Relaxed structures: Hf3TiO8

In Hf3TiO8, a fraction x of the Hf atoms was replaced by Zr. Every composition used one cell of 12 atoms with 3 of these sites, and the atoms and the lattice relaxed.

Hf2ZrTiO8 (Imm2), relaxed in PBEsol (VASP):
{"group": "Imm2", "cell": {"a": 6.739, "b": 6.75, "c": 6.299}, "sites": [["Hf", "2a", 0, 0, 0.2494], ["Hf", "2b", 0, 0.5, 0.9999], ["O", "4c", 0.1972, 0.5, 0.7525], ["O", "4c", 0.2022, 0.5, 0.2476], ["O", "4d", 0, 0.1894, 0.5124], ["O", "4d", 0, 0.1908, 0.9883], ["Ti", "2a", 0, 0, 0.7493], ["Zr", "2b", 0, 0.5, 0.4997]]}

Hf2ZrTiO8 (Imm2), relaxed in LDA (SIESTA):
{"group": "Imm2", "cell": {"a": 6.686, "b": 6.695, "c": 6.27}, "sites": [["Hf", "2a", 0, 0, 0.2488], ["Hf", "2b", 0, 0.5, 0.0002], ["O", "4c", 0.1971, 0.5, 0.7526], ["O", "4c", 0.2026, 0.5, 0.2477], ["O", "4d", 0, 0.1891, 0.5129], ["O", "4d", 0, 0.1907, 0.9882], ["Ti", "2a", 0, 0, 0.7487], ["Zr", "2b", 0, 0.5, 0.4996]]}

HfZr2TiO8 (Imm2), relaxed in PBEsol (VASP):
{"group": "Imm2", "cell": {"a": 6.756, "b": 6.758, "c": 6.323}, "sites": [["Hf", "2b", 0, 0.5, 0.5], ["O", "4c", 0.1899, 0, 0.4847], ["O", "4c", 0.1913, 0, 0.0146], ["O", "4d", 0, 0.2986, 0.2524], ["O", "4d", 0, 0.3041, 0.7475], ["Ti", "2a", 0, 0, 0.2506], ["Zr", "2a", 0, 0, 0.7506], ["Zr", "2b", 0, 0.5, 0.0004]]}

Zr3TiO8 (Immm), relaxed in PBEsol (VASP):
{"group": "Immm", "cell": {"a": 6.345, "b": 6.771, "c": 6.776}, "sites": [["O", "4g", 0, 0.3035, 0], ["O", "4h", 0, 0.2022, 0.5], ["O", "8m", 0.2351, 0.5, 0.3103], ["Ti", "2b", 0, 0.5, 0.5], ["Zr", "2a", 0, 0, 0], ["Zr", "4f", 0.2497, 0, 0.5]]}

Zr3TiO8 (Immm), relaxed in LDA (SIESTA):
{"group": "Immm", "cell": {"a": 6.321, "b": 6.717, "c": 6.721}, "sites": [["O", "4g", 0, 0.3037, 0], ["O", "4h", 0, 0.2025, 0.5], ["O", "8m", 0.2347, 0.5, 0.3105], ["Ti", "2b", 0, 0.5, 0.5], ["Zr", "2a", 0, 0, 0], ["Zr", "4f", 0.2495, 0, 0.5]]}
